Computed properties of CrMoO6 (P4/n)

CrMoO6 was modelled from WMoO6 (P4/n; itself made from WO3 by substitution) by replacing W by Cr.

How was it computed?
The geometry is from PBEsol (VASP, 520 eV cutoff) under symmetry constraints. Values from the machine-learned potential PET-MAD-S 1.6 follow a separate relaxation.

Computing times, on virtual CPUs of a shared server
Method | k-points | One run
PBEsol (VASP) | 6×6×4 | 3.6 min on 6 CPUs
PET-MAD-S 1.6 | n/a | under 1 s on 1 CPU
One run is the wall time to compute the 16-atom cell from scratch, at fixed geometry with those k-points, plus any analysis of its bands, orbitals and charges, which differs between methods.

A machine-learned potential finds that this structure, once disturbed, distorts and gains at least 84 meV per atom. The properties listed below are for a state with no moment on Cr.

Where are the atoms?
The crystal is tetragonal (P4/n). Its primitive cell in POSCAR format:
CrMoO6
1.0
4.8782 0 0
0 4.8782 0
0 0 8.7456
O Mo Cr
12 2 2
Direct
0.3083 0.3252 0.7383
0.8083 0.8252 0.2617
0.3252 0.6917 0.2617
0.1917 0.1748 0.2617
0.8252 0.1917 0.7383
0.6917 0.6748 0.7383
0.1748 0.8083 0.7383
0.6748 0.3083 0.2617
0 0.5 0.0193
0.5 0 0.4917
0 0.5 0.5083
0.5 0 0.9807
0 0.5 0.212
0.5 0 0.788
0 0.5 0.6888
0.5 0 0.3112

What does the calculation predict?
Band gap (eV): PBEsol gives 0.06
Formation energy (eV/atom): PBEsol gives −1.755
Volume per atom (Å³): PBEsol gives 13.01, PET-MAD-S 1.6 gives 13.29

The PBEsol gap is so narrow that the bands may be crossed or inverted.

What is known of its stability?
At 0 K, PET-MAD-S 1.6 finds it unstable, with imaginary vibration at the zone centre (down to 250i cm⁻¹).